Magnetic moments of MnI3O9 (P21)

The starting structure is that of FeI3O9 (P63), with Fe replaced by Mn.

VASP relaxed the atoms and the lattice in PBE+U, with PBE PAW potentials (O, Mn_pv, I), a 520 eV cutoff, Gaussian smearing of 0.05 eV, U = 3.9 eV on Mn d and 3×3×4 k-points along the computed cell's own vectors. r2SCAN was run once at that geometry, with no U, from the same starting spins. The spins are collinear and spin–orbit coupling is left out, so no moment has an orbital part. An atom's moment is the part within a sphere round it, so the atoms' moments needn't add up to the cell's. In a test, such moments on V to Ni lay typically 0.2 to 0.4 μB from measured ordered moments. In a test, a search of spin orders like the one below ended with antiparallel spins for three in four known antiferromagnets, and with parallel ones for seven in eight ferromagnets.

Computing times, on virtual CPUs of a shared Intel Xeon server
Method | k-points | Work | Runs | Total CPU time
PBE+U (VASP) | 3×3×4 | 1 cell of 26 atoms, relaxed | 19 | 7.5 h
r2SCAN (VASP) | 3×3×4 | 1 cell of 26 atoms, fixed geometry | 1 | 67 min
A total includes any relaxation, mostly from another method's geometry, and further runs for band edges, spin states, other properties or references, whose cells and meshes can differ.

The PBE+U formation energy is against the pure elements, each relaxed by the same method but with no U on Mn. It includes the fitted corrections of Wang et al. (2021) that the Materials Project uses: −0.687 eV for each O and −1.668 eV for each Mn. In a test on known compounds, such values lay typically 0.05 eV per atom from measured enthalpies, and over 0.18 in one case of ten. It doesn't show whether the crystal is stable against other compounds.

Net spin moment of the 26-atom cell: PBE+U gives 8.00 μB, r2SCAN gives 8.00 μB
Formation energy: PBE+U gives −1.029 eV/atom
Volume: PBE+U gives 15.80 Å³ per atom

In PBE+U the state given has parallel spins, and a gap at the computed k-points. Its spins started with sizes of 5 μB on Mn. The crystal was first relaxed from a start with parallel spins, and one other pattern of signs was then tried at that geometry. The first state was taken further. The other had antiparallel spins that cancel, and lay 6 meV per atom of Mn above it. So small a difference leaves the true order open. While the symmetry was kept, the lowest of these states had partly filled d levels and no gap. So it was relaxed again with no symmetry, which lets the d orbitals fill otherwise. That lowered it by 24 meV per atom, and gave the structure and values here. The orders weren't compared again. Any distortions of under 0.02 Å were then averaged out. The crystal started in the space group P63 and ended in P21. That change may belong to this one state at 0 K, and need not be seen in a sample.

The crystal is monoclinic, P21 (No. 4), with a = 9.172 Å, b = 5.425 Å, c = 9.322 Å, β = 117.6°. These and the sites are of the conventional cell, and the computed one has 26 atoms.

Element | Site | Position | Spin moment in PBE+U (μB) | Spin moment in r2SCAN (μB)
O | 2a | 0.3049, 0.0933, 0.2801 | −0.02 | 0.00
O | 2a | 0.9552, 0.1235, 0.1752 | 0.02 | 0.04
O | 2a | 0.2072, 0.0991, 0.5128 | −0.03 | −0.02
O | 2a | 0.0810, 0.6745, 0.1320 | −0.03 | −0.01
O | 2a | 0.0488, 0.6635, 0.4199 | −0.03 | −0.01
O | 2a | 0.3555, 0.7375, 0.0719 | 0.01 | 0.02
O | 2a | 0.2752, 0.2279, 0.8246 | 0.00 | 0.00
O | 2a | 0.5689, 0.2430, 0.2373 | 0.00 | 0.00
O | 2a | 0.6124, 0.1500, 0.5494 | 0.03 | 0.04
Mn | 2a | 0.1616, 0.8754, 0.3294 | 3.88 | 3.75
I | 2a | 0.8424, 0.4987, 0.3223 | 0.02 | 0.02
I | 2a | 0.5248, 0.0026, 0.3467 | 0.02 | 0.02
I | 2a | 0.1927, 0.5199, 0.0286 | 0.02 | 0.02